Relaxed structures: HfTi3C2N2

Films of HfTi3C2N2 with (11-20) faces were cut to different thicknesses. Each has the bulk's composition, and bare surfaces. The in-plane lattice was held at the bulk's, and all atoms relaxed.

HfTi3C2N2 (R3m), relaxed in PBEsol:
{"group": "R3m", "cell": {"a": 3.072, "c": 29.905}, "sites": [["C", "3a", 0, 0, 0.377], ["C", "3a", 0, 0, 0.6276], ["Hf", "3a", 0, 0, 0.2502], ["N", "3a", 0, 0, 0.125], ["N", "3a", 0, 0, 0.8708], ["Ti", "3a", 0, 0, 0.0025], ["Ti", "3a", 0, 0, 0.4969], ["Ti", "3a", 0, 0, 0.75]]}

The (11-20) surface of HfTi3C2N2 (R3m), 4.6 Å film, relaxed in r2SCAN:
24
Lattice="10.1981 0.0003 0 -0.9386 5.2756 0 0 0 16.0719" pbc="T T F"
C 8.871 0.765 6.418
Hf 6.926 3.853 6.504
C 0.549 4.733 6.507
N 5.907 1.965 6.566
Ti -0.443 2.636 6.627
N 3.294 3.377 6.592
Ti 2.315 1.324 6.668
Ti 4.062 5.137 6.704
Ti 0.04 0.032 8.036
N 3.684 0.66 8.036
Hf 7.417 1.255 8.036
C 0.944 2.013 8.036
Ti 4.617 2.56 8.036
C 8.343 3.334 8.036
Ti 1.795 3.996 8.036
N 5.544 4.517 8.036
Ti 2.315 1.324 9.404
Ti -0.443 2.636 9.445
Ti 4.062 5.137 9.368
N 5.907 1.965 9.505
N 3.294 3.377 9.48
Hf 6.926 3.853 9.568
C 0.549 4.733 9.565
C 8.871 0.765 9.654

The (11-20) surface of HfTi3C2N2 (R3m), 4.6 Å film, relaxed in PBEsol:
24
Lattice="10.1249 0 0 -0.932 5.2384 0 0 0 16.0719" pbc="T T F"
C 8.827 0.739 6.423
Hf 6.866 3.817 6.512
C 0.525 4.69 6.508
N 5.864 1.903 6.55
Ti -0.433 2.639 6.631
N 3.245 3.325 6.589
Ti 2.321 1.357 6.676
Ti 4.045 5.14 6.71
Ti 0.044 0.036 8.036
N 3.658 0.656 8.036
Hf 7.364 1.238 8.036
C 0.939 2.01 8.036
Ti 4.564 2.559 8.036
C 8.289 3.304 8.036
Ti 1.796 3.976 8.036
N 5.487 4.481 8.036
Ti 2.321 1.357 9.396
Ti -0.433 2.639 9.441
Ti 4.045 5.14 9.362
N 5.864 1.903 9.522
N 3.245 3.325 9.483
C 8.827 0.739 9.649
Hf 6.866 3.817 9.56
C 0.525 4.69 9.564

The (11-20) surface of HfTi3C2N2 (R3m), 6.1 Å film, relaxed in r2SCAN:
32
Lattice="10.1981 0.0003 0 -0.9386 5.2756 0 0 0 17.6079" pbc="T T F"
C 8.842 0.692 6.435
Hf 6.938 3.945 6.488
N 5.858 1.891 6.563
N 3.283 3.339 6.627
C 0.544 4.665 6.55
Ti 2.335 1.31 6.732
Ti -0.41 2.649 6.666
Ti 4.091 5.247 6.756
Ti 0.033 0.02 7.9
Hf 7.423 1.304 7.937
Ti 4.579 2.617 7.891
C 8.362 3.329 7.925
Ti 1.836 3.974 7.934
N 5.514 4.558 7.947
N 3.702 0.67 8.024
C 0.947 1.997 7.982
N 3.233 3.307 9.584
C 0.478 4.634 9.626
C 8.831 0.692 9.683
Ti 2.305 1.336 9.674
N 5.984 1.92 9.661
Ti -0.437 2.658 9.708
Hf 6.954 3.942 9.671
Ti 4.11 5.255 9.717
Ti 0.059 0.012 10.942
Ti 4.56 2.61 10.852
Ti 1.866 3.948 10.876
N 3.752 0.701 10.981
N 5.389 4.529 11.045
Hf 7.407 1.307 11.12
C 1.014 2.027 11.058
C 8.373 3.329 11.173

The (11-20) surface of HfTi3C2N2 (R3m), 6.1 Å film, relaxed in PBEsol:
32
Lattice="10.1249 0 0 -0.932 5.2384 0 0 0 17.6079" pbc="T T F"
C 8.791 0.692 6.446
Hf 6.877 3.899 6.506
N 5.812 1.872 6.558
N 3.253 3.308 6.631
C 0.537 4.634 6.563
Ti 2.328 1.32 6.747
Ti -0.405 2.636 6.677
Ti 4.058 5.207 6.763
Ti 0.032 0.024 7.918
Hf 7.363 1.289 7.949
Ti 4.55 2.594 7.929
C 8.312 3.306 7.944
N 3.668 0.664 8.04
C 0.939 1.987 8.001
Ti 1.831 3.952 7.953
N 5.472 4.521 7.966
N 5.938 1.901 9.642
N 3.202 3.284 9.568
C 0.473 4.606 9.607
C 8.778 0.687 9.664
Ti 2.297 1.333 9.655
Ti -0.434 2.644 9.69
Hf 6.897 3.908 9.659
Ti 4.084 5.214 9.679
Ti 4.524 2.588 10.844
Ti 0.061 0.017 10.931
Ti 1.862 3.939 10.861
N 3.719 0.689 10.977
C 1.003 2.015 11.045
N 5.346 4.491 11.05
Hf 7.343 1.28 11.102
C 8.325 3.311 11.162

The (11-20) surface of HfTi3C2N2 (R3m), 7.7 Å film, relaxed in r2SCAN:
40
Lattice="10.1981 0.0003 0 -0.9386 5.2756 0 0 0 19.1439" pbc="T T F"
C 8.843 0.7 6.385
Hf 6.949 3.955 6.459
C 0.575 4.679 6.53
N 5.839 1.902 6.576
Ti -0.397 2.644 6.632
Ti 2.32 1.285 6.728
N 3.295 3.363 6.657
Ti 4.07 5.215 6.757
Hf 7.44 1.308 7.939
Ti 4.587 2.607 7.925
C 8.369 3.334 7.914
N 5.51 4.563 7.949
Ti 0.041 0.014 7.991
N 3.696 0.659 8.049
C 0.947 1.996 8.004
Ti 1.801 3.978 8.025
C 8.854 0.675 9.572
Ti 2.311 1.348 9.572
N 5.946 1.938 9.572
Ti -0.431 2.651 9.572
N 3.258 3.309 9.572
Hf 6.943 3.942 9.572
C 0.471 4.639 9.572
Ti 4.104 5.247 9.572
N 3.696 0.659 11.095
C 0.947 1.996 11.14
Ti 1.801 3.978 11.119
Ti 0.041 0.014 11.153
Hf 7.44 1.308 11.205
Ti 4.587 2.607 11.218
C 8.369 3.334 11.23
N 5.51 4.563 11.194
Ti 2.32 1.285 12.416
Ti 4.07 5.215 12.387
Ti -0.397 2.644 12.512
N 3.295 3.363 12.487
N 5.839 1.902 12.568
C 0.575 4.679 12.614
Hf 6.949 3.955 12.685
C 8.843 0.7 12.759

The (11-20) surface of HfTi3C2N2 (R3m), 7.7 Å film, relaxed in PBEsol:
40
Lattice="10.1249 0 0 -0.932 5.2384 0 0 0 19.1439" pbc="T T F"
C 8.795 0.699 6.401
Hf 6.888 3.904 6.481
C 0.564 4.647 6.542
N 5.799 1.888 6.578
Ti -0.39 2.634 6.647
Ti 2.316 1.303 6.747
N 3.256 3.326 6.664
Ti 4.036 5.177 6.769
C 8.318 3.309 7.934
Ti 0.042 0.019 8.001
Hf 7.384 1.29 7.953
C 0.939 1.987 8.023
Ti 4.553 2.586 7.954
Ti 1.794 3.955 8.043
N 5.463 4.528 7.964
N 3.668 0.652 8.066
C 8.804 0.673 9.572
Ti 2.302 1.341 9.572
N 5.906 1.919 9.572
Ti -0.431 2.639 9.572
N 3.223 3.281 9.572
Hf 6.889 3.909 9.572
C 0.461 4.611 9.572
Ti 4.076 5.209 9.572
Ti 0.042 0.019 11.143
N 3.668 0.652 11.078
C 0.939 1.987 11.12
Ti 1.794 3.955 11.101
Hf 7.384 1.29 11.191
Ti 4.553 2.586 11.19
C 8.318 3.309 11.21
N 5.463 4.528 11.18
Ti 2.316 1.303 12.397
Ti 4.036 5.177 12.375
Ti -0.39 2.634 12.497
N 3.256 3.326 12.48
N 5.799 1.888 12.566
C 0.564 4.647 12.602
C 8.795 0.699 12.743
Hf 6.888 3.904 12.663
